Crystal record: FeCo4 (P-6m2)

The starting structure is that of Co (P6_3/mmc), with 1/5 of the Co replaced by Fe in one ordered arrangement.

Our DFT code relaxed the cell in PBEsol, with our DFT code's soft PAW datasets, plane waves to 420 eV, Gaussian smearing of 0.1 eV. That geometry also served for r2SCAN (VASP). A copy was also relaxed with the machine-learned potential SevenNet-0 and the hybrid HSE06 (our DFT code).

Computing times, on virtual CPUs of a shared AMD EPYC server
Method | k-points | One run
PBEsol (our DFT code) | 14×14×2 | 2.8 min on 1 CPU
r2SCAN (VASP) | 14×14×2 | not given
HSE06 (our DFT code) | 13×13×2 | 2 min on 16 CPUs
SevenNet-0 | n/a | under 1 s on 1 CPU
PBEsol+DMFT (w2dynamics) | 22×22×2 | not given
One run is the wall time to compute the 10-atom cell from scratch, at fixed geometry with those k-points, plus any analysis of its bands, orbitals and charges, which differs between methods. DMFT's k-points and times are for primitive cells, which can have fewer atoms, and one run covers its bands and all the iterations of its loop.

HSE06 tends to make a metal's bands too wide and its moments too large, so a GGA is often nearer to measurement. The density of states is a broadened average over interpolated bands, and can be 20% or more from the value at the Fermi level itself. Bulk FeCo4 was computed with parallel spins. At its relaxed geometry under PBEsol, the lower of two antiparallel starts ends within 15 meV per magnetic atom, so the true order is left open.

{"space_group": "P-6m2 (No. 187)", "abc_angstrom": [2.447, 2.447, 19.975], "angles": [90, 90, 120], "sites": [["Fe", "2i", 0.6667, 0.3333, 0.3999], ["Co", "2g", 0, 0, 0.2985], ["Co", "2i", 0.6667, 0.3333, 0.1991], ["Co", "2g", 0, 0, 0.0995], ["Co", "1e", 0.6667, 0.3333, 0], ["Co", "1b", 0, 0, 0.5]]}

At 0 K, PBEsol finds no imaginary vibration at the zone centre. In PBEsol it is unstable against its elements.

Formation energy (eV/atom): PBEsol gives 0.045, SevenNet-0 gives 0.014
Bulk modulus (GPa): SevenNet-0 gives 154
Density of states within 0.4 eV of E_F (states/eV per atom): PBEsol gives 1.33, r2SCAN gives 0.90, HSE06 gives 0.47

TM in the program VASP has no result, as it failed a test of convergence.